Crystal record: Rb7VAs4 (Pmn21)

The starting structure is that of K7NbAs4 (Pmn21), with Nb replaced by V, and K replaced by Rb.

Method
VASP relaxed the atoms and the lattice in PBE, with PBE PAW potentials (V_pv, As, Rb_sv), a 520 eV cutoff, Gaussian smearing of 0.1 eV and 3×3×3 k-points along the computed cell's own vectors. The spins are collinear and spin–orbit coupling is left out, so no moment has an orbital part. An atom's moment is the part within a sphere round it, so the atoms' moments needn't add up to the cell's.

Computing times, on virtual CPUs of a shared server
Method | k-points | Work | Runs | Total CPU time
PBE (VASP) | 3×3×3 | 1 cell of 24 atoms, relaxed | 3 | 2.2 h
A total includes any relaxation, mostly from another method's geometry, and further runs for band edges, spin states, other properties or references, whose cells and meshes can differ.

The PBE formation energy is against the pure elements, each relaxed by the same method, and has no fitted corrections. In a test on known compounds, such values lay typically 0.05 eV per atom from measured enthalpies, and over 0.18 in one case of ten. It doesn't show whether the crystal is stable against other compounds.

Structure
The crystal is orthorhombic, Pmn21 (No. 31), with a = 10.729 Å, b = 9.540 Å, c = 8.737 Å. These and the sites are of the conventional cell, and the computed one has 24 atoms.

Element | Site | Position | Spin moment in PBE (μB)
V | 2a | 0, 0.6717, 0.9970 | 0.00
As | 2a | 0, 0.6813, 0.7208 | 0.00
As | 4b | 0.1891, 0.7949, 0.0858 | 0.00
As | 2a | 0, 0.4269, 0.0719 | 0.00
Rb | 4b | 0.2141, 0.1659, 0.2078 | 0.00
Rb | 4b | 0.2142, 0.5277, 0.3709 | 0.00
Rb | 2a | 0, 0.3366, 0.6645 | 0.00
Rb | 2a | 0, 0.0250, 0.8797 | 0.00
Rb | 2a | 0, 0.8772, 0.3897 | 0.00

Results
Net spin moment of the 24-atom cell: PBE gives 0.00 μB
Formation energy: PBE gives −0.362 eV/atom
Volume: PBE gives 37.26 Å³ per atom

In PBE the state given has no atom with a moment of 0.1 μB or more, and a gap at the computed k-points. Its spins started with sizes of 2.5 μB on V. The crystal was first relaxed from a start with parallel spins, and one other pattern of signs was then tried at that geometry. That ended with much the same moments as the first. An order that wasn't tried may lie lower. The relaxation kept the symmetry of the atoms and their starting spins. Any distortions of under 0.02 Å were then averaged out.